Relaxed structures: Sn2GeSe3

Films of Sn2GeSe3 with (11-20) faces were cut to different thicknesses. Each has the bulk's composition, and bare surfaces. Indices refer to the conventional cell of the ordered crystal (P3m1). On the cubic axes of the simpler crystal in which Ge and Sn aren't told apart, (11-20) is of the type {110}. The in-plane lattice was held at the bulk's, and all atoms relaxed.

Sn2GeSe3 (P3m1), relaxed in r2SCAN:
{"group": "P3m1", "cell": {"a": 4.121, "c": 10.806}, "sites": [["Ge", "1a", 0, 0, 0.6698], ["Se", "1a", 0, 0, 0.2035], ["Se", "1b", "1/3", "2/3", 0.5508], ["Se", "1c", "2/3", "1/3", 0.8548], ["Sn", "1b", "1/3", "2/3", 0.9955], ["Sn", "1c", "2/3", "1/3", 0.3447]]}

The (11-20) surface of Sn2GeSe3 (P3m1), 4.1 Å film, relaxed in HSE06:
12
Lattice="10.6912 0 0 0 7.1417 0 0 0 15.0509" pbc="T T F"
Sn 6.969 1.061 6.413
Sn 10.656 3.549 6.438
Ge 3.423 5.74 6.623
Se 1.565 1.328 6.815
Se 4.921 3.665 6.943
Se 8.611 6.081 6.969
Se 4.921 0.094 8.108
Se 8.611 2.511 8.082
Se 1.565 4.899 8.236
Ge 3.423 2.169 8.428
Sn 6.969 4.632 8.638
Sn 10.656 7.12 8.613

The (11-20) surface of Sn2GeSe3 (P3m1), 4.1 Å film, relaxed in PBEsol:
12
Lattice="10.1506 0 0 0 7.115 0 0 0 15.0509" pbc="T T F"
Sn 6.532 1.073 6.425
Sn 10.1 3.598 6.429
Se 1.532 1.251 6.722
Ge 3.203 5.812 6.687
Se 4.725 3.608 6.799
Se 8.225 6.002 6.961
Se 8.225 2.445 8.09
Se 4.725 0.05 8.252
Se 1.532 4.808 8.328
Ge 3.203 2.255 8.364
Sn 10.1 0.041 8.622
Sn 6.532 4.63 8.626

The (11-20) surface of Sn2GeSe3 (P3m1), 4.1 Å film, relaxed in r2SCAN:
12
Lattice="10.8054 0 0 0 7.1381 0 0 0 15.0509" pbc="T T F"
Sn 7.058 1.054 6.403
Sn 10.777 3.545 6.431
Ge 3.469 5.716 6.618
Se 1.567 1.34 6.828
Se 4.967 3.671 6.969
Se 8.693 6.088 6.984
Se 4.967 0.102 8.082
Se 8.693 2.519 8.067
Se 1.567 4.909 8.223
Ge 3.469 2.147 8.433
Sn 7.058 4.623 8.648
Sn 10.777 7.114 8.62

The (11-20) surface of Sn2GeSe3 (P3m1), 6.2 Å film, relaxed in HSE06:
18
Lattice="10.6912 0 0 0 7.1417 0 0 0 17.1018" pbc="T T F"
Sn 0.053 3.385 6.526
Se 8.443 6.087 6.541
Sn 7.06 1.058 6.6
Se 1.517 1.317 6.629
Se 4.766 3.726 6.615
Ge 3.545 5.668 6.749
Sn 10.532 0.049 8.551
Se 5.131 0.087 8.551
Ge 3.218 2.448 8.551
Se 8.841 2.479 8.551
Se 1.664 4.741 8.551
Sn 6.9 4.85 8.551
Ge 3.545 5.668 10.353
Sn 7.06 1.058 10.502
Se 1.517 1.317 10.472
Se 4.766 3.726 10.486
Sn 0.053 3.385 10.576
Se 8.443 6.087 10.561

The (11-20) surface of Sn2GeSe3 (P3m1), 6.2 Å film, relaxed in PBEsol:
18
Lattice="10.1506 0 0 0 7.115 0 0 0 17.1018" pbc="T T F"
Sn 10.147 3.367 6.485
Sn 6.661 1.077 6.572
Se 1.517 1.313 6.633
Se 4.628 3.747 6.63
Se 8.119 6.093 6.55
Ge 3.305 5.667 6.761
Sn 9.981 0.002 8.551
Se 4.784 0.067 8.551
Ge 3.08 2.378 8.551
Se 8.311 2.449 8.551
Se 1.502 4.692 8.551
Sn 6.539 4.805 8.551
Ge 3.305 5.667 10.34
Sn 6.661 1.077 10.53
Se 1.517 1.313 10.469
Se 4.628 3.747 10.471
Sn 10.147 3.367 10.616
Se 8.119 6.093 10.552

The (11-20) surface of Sn2GeSe3 (P3m1), 6.2 Å film, relaxed in r2SCAN:
18
Lattice="10.8054 0 0 0 7.1381 0 0 0 17.1018" pbc="T T F"
Sn 0.063 3.394 6.527
Se 8.509 6.076 6.546
Sn 7.144 1.069 6.608
Se 1.514 1.309 6.631
Se 4.787 3.713 6.62
Ge 3.586 5.663 6.751
Sn 10.662 0.044 8.551
Se 5.213 0.099 8.551
Ge 3.259 2.436 8.551
Se 8.962 2.49 8.551
Se 1.693 4.746 8.551
Sn 6.988 4.84 8.551
Ge 3.586 5.663 10.351
Sn 7.144 1.069 10.494
Se 1.514 1.309 10.471
Se 4.787 3.713 10.482
Sn 0.063 3.394 10.575
Se 8.509 6.076 10.556

The (11-20) surface of Sn2GeSe3 (P3m1), 8.2 Å film, relaxed in HSE06:
24
Lattice="10.6912 0 0 0 7.1417 0 0 0 19.1528" pbc="T T F"
Sn 6.98 1.056 6.317
Sn 10.688 3.511 6.356
Ge 3.452 5.724 6.537
Se 1.585 1.314 6.638
Se 4.911 3.663 6.703
Se 8.571 6.05 6.681
Se 4.927 0.094 8.037
Se 8.636 2.51 8.035
Se 1.588 4.872 8.185
Ge 3.405 2.229 8.252
Sn 6.935 4.7 8.42
Sn 10.612 7.127 8.409
Sn 6.935 1.13 10.733
Sn 10.612 3.556 10.744
Ge 3.405 5.8 10.901
Se 1.588 1.301 10.968
Se 4.927 3.665 11.116
Se 8.636 6.081 11.118
Se 4.911 0.092 12.449
Se 8.571 2.479 12.472
Se 1.585 4.885 12.515
Ge 3.452 2.154 12.616
Sn 6.98 4.627 12.836
Sn 10.688 7.082 12.797

The (11-20) surface of Sn2GeSe3 (P3m1), 8.2 Å film, relaxed in PBEsol:
24
Lattice="10.1506 0 0 0 7.115 0 0 0 19.1528" pbc="T T F"
Sn 6.553 1.079 6.479
Sn 10.135 3.51 6.484
Se 1.562 1.25 6.596
Se 4.7 3.634 6.629
Se 8.189 5.991 6.576
Ge 3.254 5.773 6.71
Se 8.232 2.449 8.237
Se 4.705 0.068 8.329
Ge 3.186 2.313 8.276
Sn 6.538 4.737 8.408
Se 1.565 4.787 8.392
Sn 10.015 7.098 8.388
Sn 6.538 1.18 10.745
Se 1.565 1.23 10.761
Sn 10.015 3.54 10.764
Se 4.705 3.625 10.824
Ge 3.186 5.87 10.877
Se 8.232 6.007 10.916
Ge 3.254 2.215 12.443
Se 4.7 0.077 12.524
Se 8.189 2.434 12.577
Se 1.562 4.808 12.556
Sn 6.553 4.637 12.673
Sn 10.135 7.067 12.669

The (11-20) surface of Sn2GeSe3 (P3m1), 8.2 Å film, relaxed in r2SCAN:
24
Lattice="10.8054 0 0 0 7.1381 0 0 0 19.1528" pbc="T T F"
Sn 7.066 1.05 6.296
Sn 0.002 3.514 6.342
Ge 3.495 5.702 6.526
Se 1.587 1.326 6.667
Se 4.953 3.665 6.744
Se 8.646 6.058 6.717
Se 4.973 0.097 8.001
Se 8.721 2.52 8.006
Se 1.588 4.881 8.171
Ge 3.457 2.202 8.268
Sn 7.026 4.688 8.445
Sn 10.743 7.126 8.434
Sn 7.026 1.119 10.708
Sn 10.743 3.557 10.719
Ge 3.457 5.772 10.884
Se 1.588 1.312 10.982
Se 8.721 6.089 11.147
Se 4.973 3.666 11.151
Se 4.953 0.096 12.409
Se 8.646 2.489 12.436
Se 1.587 4.895 12.486
Ge 3.495 2.133 12.627
Sn 0.002 7.083 12.81
Sn 7.066 4.619 12.856
